Relaxed structures: Ga3AlAs4

A uniaxial stress strained Ga3AlAs4 along [100]. Positive strain is tensile. The atoms and the rest of the lattice relaxed, so that the only stress is the imposed one.

Ga3AlAs4 (I-42m), +1% uniaxial strain along [100], relaxed in PBEsol (GPAW):
{"group": "I222", "cell": {"a": 5.671, "b": 5.746, "c": 11.342}, "sites": [["Al", "2a", 0, 0, 0], ["As", "8k", 0.2495, 0.2497, 0.1247], ["Ga", "2c", 0, 0, 0.5], ["Ga", "4j", 0, 0.5, 0.2501]]}

Ga3AlAs4 (I-42m), +2% uniaxial strain along [100], relaxed in PBEsol (GPAW):
{"group": "I222", "cell": {"a": 5.653, "b": 5.803, "c": 11.307}, "sites": [["Al", "2a", 0, 0, 0], ["As", "8k", 0.2494, 0.2498, 0.1247], ["Ga", "2c", 0, 0, 0.5], ["Ga", "4j", 0, 0.5, 0.2502]]}

Ga3AlAs4 (I-42m), +3% uniaxial strain along [100], relaxed in PBEsol (GPAW):
{"group": "I222", "cell": {"a": 5.637, "b": 5.86, "c": 11.274}, "sites": [["Al", "2a", 0, 0, 0], ["As", "8k", 0.2494, 0.2499, 0.1246], ["Ga", "2c", 0, 0, 0.5], ["Ga", "4j", 0, 0.5, 0.2502]]}

Ga3AlAs4 (I-42m), +3% uniaxial strain along [100], other dimensions held, relaxed in PBEsol (GPAW):
{"group": "I222", "cell": {"a": 5.689, "b": 5.86, "c": 11.378}, "sites": [["Al", "2a", 0, 0, 0], ["As", "8k", 0.2495, 0.2499, 0.1247], ["Ga", "2c", 0, 0, 0.5], ["Ga", "4j", 0, 0.5, 0.2501]]}
